Relaxed structures: SiO2

In SiO2, every Si atom was replaced by C or Ge. Each began in the structure of SiO2, and the atoms and the lattice relaxed within its symmetry.

CO2 (P6222), unstable to distortion according to a learned potential, relaxed in HSE06:
{"group": "P6_222", "cell": {"a": 4.233, "c": 4.601}, "sites": [["C", "3c", 0, 0.5, "2/3"], ["O", "6j", 0.191, 0.382, 0.5]]}

GeO2 (P6222), unstable to distortion according to a learned potential, relaxed in HSE06:
{"group": "P6_222", "cell": {"a": 5.382, "c": 5.891}, "sites": [["Ge", "3c", 0, 0.5, "2/3"], ["O", "6j", 0.2012, 0.4024, 0.5]]}
